Crystal record: CuAg2In2 (P-3m1)

This crystal was modelled from CoAu2In2 (P-3m1; itself made from Au3In2 by substitution) by replacing Co by Cu, then replacing Au by Ag.

The geometry is from r2SCAN (VASP, 500 eV cutoff) under symmetry constraints. Values from PBEsol (GPAW) and the machine-learned potential MACE-MPA-0 follow a separate relaxation.

Computing times, on virtual CPUs of a shared Intel Xeon server
Method | k-points | One run
r2SCAN (VASP) | 10×10×7 | not given
r2SCAN (GPAW) | 10×10×7 | 2.7 min on 6 CPUs
PBEsol (GPAW) | 10×10×7 | 2.6 min on 2 CPUs
v2-sregTM (VASP) | 10×10×7 | not given
HSE06 (VASP) | 8×8×6 | not given
MACE-MPA-0 | n/a | under 1 s on 1 CPU
One run is the wall time to compute the 5-atom cell from scratch, at fixed geometry with those k-points, plus any analysis of its bands, orbitals and charges, which differs between methods. HSE06 (VASP) takes its exact exchange from every second k-point along each axis.

The density of states is a broadened average over interpolated bands, and can be 20% or more from the value at the Fermi level itself.

The crystal is trigonal (P-3m1). Its primitive cell in POSCAR format:
CuAg2In2
1.0
4.4816 0 0
-2.2408 3.8811 0
0 0 5.6604
Cu In Ag
1 2 2
Direct
0 0 0
0.6667 0.3333 0.3553
0.3333 0.6667 0.6447
0.6667 0.3333 0.861
0.3333 0.6667 0.139

Property | Method and value
Formation energy (eV/atom) | r2SCAN gives 0.034, PBEsol gives 0.029, MACE-MPA-0 gives 0.054
Volume per atom (Å³) | r2SCAN gives 19.69, PBEsol gives 19.12, MACE-MPA-0 gives 20.57
Bulk modulus (GPa) | MACE-MPA-0 gives 62
Density of states at E_F (states/eV per atom) | r2SCAN gives 0.23, PBEsol gives 0.24

It has no band gap in r2SCAN. It has none in HSE06 either. The hybrid MN12-SX in the program VASP has no result, as it failed a test of convergence.

At 0 K, MACE-MPA-0 finds no imaginary vibration in a supercell of 40 atoms. In r2SCAN it is unstable against its elements.